Relaxed structures: Ag5In2Sn2

Films of Ag5In2Sn2 were cut with (001) or (010) faces. Each has the bulk's composition, and bare surfaces. Indices refer to the conventional cell of the ordered crystal (P-1). The in-plane lattice was held at the bulk's, and all atoms relaxed.

The (001) surface of Ag5In2Sn2 (P-1), 11.2 Å film, relaxed in PBEsol:
9
Lattice="3.0984 -0.0028 0 -1.5221 5.1822 0 0 0 22.7394" pbc="T T F"
Ag 0.153 2.64 6.811
Sn 1.711 0.245 7.222
In 1.698 3.159 9.167
Ag 1.676 0.231 10.197
Ag 0.139 2.384 11.37
Ag 1.7 4.535 12.542
In 1.678 1.606 13.572
Sn 1.665 4.52 15.518
Ag 0.124 2.128 15.928

The (010) surface of Ag5In2Sn2 (P-1), 10.1 Å film, relaxed in PBEsol:
18
Lattice="11.5131 0.016 0 -0.0341 3.0983 0 0 0 21.8759" pbc="T T F"
Ag 10.888 3.041 6.863
Ag 5.673 1.536 6.993
Sn 8.15 0.019 7.114
In 3.175 3.067 7.237
Ag 1.125 1.505 8.465
Sn 5.392 3.07 9.525
In 10.405 3.078 9.63
Ag 7.904 1.538 9.738
Ag 2.637 3.079 10.353
Ag 0.545 1.517 11.523
Ag 6.791 3.074 12.138
In 4.291 1.534 12.246
Sn 9.303 1.542 12.351
Ag 2.058 3.091 13.411
In 0.008 1.529 14.639
Sn 6.58 1.495 14.761
Ag 9.022 3.076 14.882
Ag 3.807 1.571 15.013
